InYTe2 (P4/mmm)

InYTe2 was modelled from InBiS2 (P2) by replacing Bi by Y, then replacing S by Te.

Method
We optimised the atoms and lattice with plane-wave r2SCAN in VASP, keeping the symmetry. We then ran the hybrid HSE06 (VASP) and RPA@r2SCAN (VASP) on the result. For comparison we relaxed it with PBEsol (VASP).

Computing times, on virtual CPUs of a shared Intel Xeon server
Method | k-points | One run
r2SCAN (VASP) | 5×10×5 | not given
r2SCAN (GPAW) | 5×10×5 | 11 min on 8 CPUs
PBEsol (VASP) | 5×10×5 | not given
OFR2 (VASP) | 5×10×5 | not given
HSE06 (VASP) | 4×8×4 | not given
RPA@r2SCAN (VASP) | n/a | not given
One run is the wall time to compute the 8-atom cell from scratch, at fixed geometry with those k-points, plus any analysis of its bands, orbitals and charges, which differs between methods. HSE06 (VASP) takes its exact exchange from every second k-point along each axis. The RPA's time for a cell covers about twenty starts of its program, on the primitive cell and several k-meshes, which count as one run.

An atom moved by 0.8 Å as the cell relaxed, so its bonds may not be those that it was built with. A machine-learned potential finds that this structure, once disturbed, distorts and gains at least 96 meV per atom. The RPA's numerical error is about 5 meV per atom in a crystal with a clear gap and 15 in one without, or at times three times that, so it doesn't resolve smaller differences. HSE06 tends to make a metal's bands too wide and its moments too large, so a GGA is often nearer to measurement. The density of states is a broadened average over interpolated bands, and can be 20% or more from the value at the Fermi level itself.

Structure
The crystal is tetragonal (P4/mmm). Its 8-atom cell in extended XYZ format, in Å:
8
Lattice="7.4459 0 2.1243 0 3.8721 0 1.4977 0 8.8618" pbc="T T T"
Te 1.235 2.072 2.727
Te 7.709 2.072 8.259
Te 3.986 2.072 7.197
Te 4.958 2.072 3.789
In 0 0.136 0
In 3.723 0.136 1.062
Y 2.61 0.136 4.962
Y 6.333 0.136 6.024

Properties
Property | r2SCAN | HSE06 | PBEsol | RPA@r2SCAN
Formation energy (eV/atom) | −0.935 | n/a | −0.827 | −0.958
Volume per atom (Å³) | 30.40 | n/a | 27.84 | n/a
Density of states within 0.4 eV of E_F (states/eV per atom) | 0.28 | 0.19 | 0.42 | n/a

It has no band gap in r2SCAN, and the states at the Fermi level are mainly Y d and Te p. It has none in HSE06 either.

Stability
At 0 K, the machine-learned potential SevenNet-0 finds no imaginary vibration in a supercell of 16 atoms.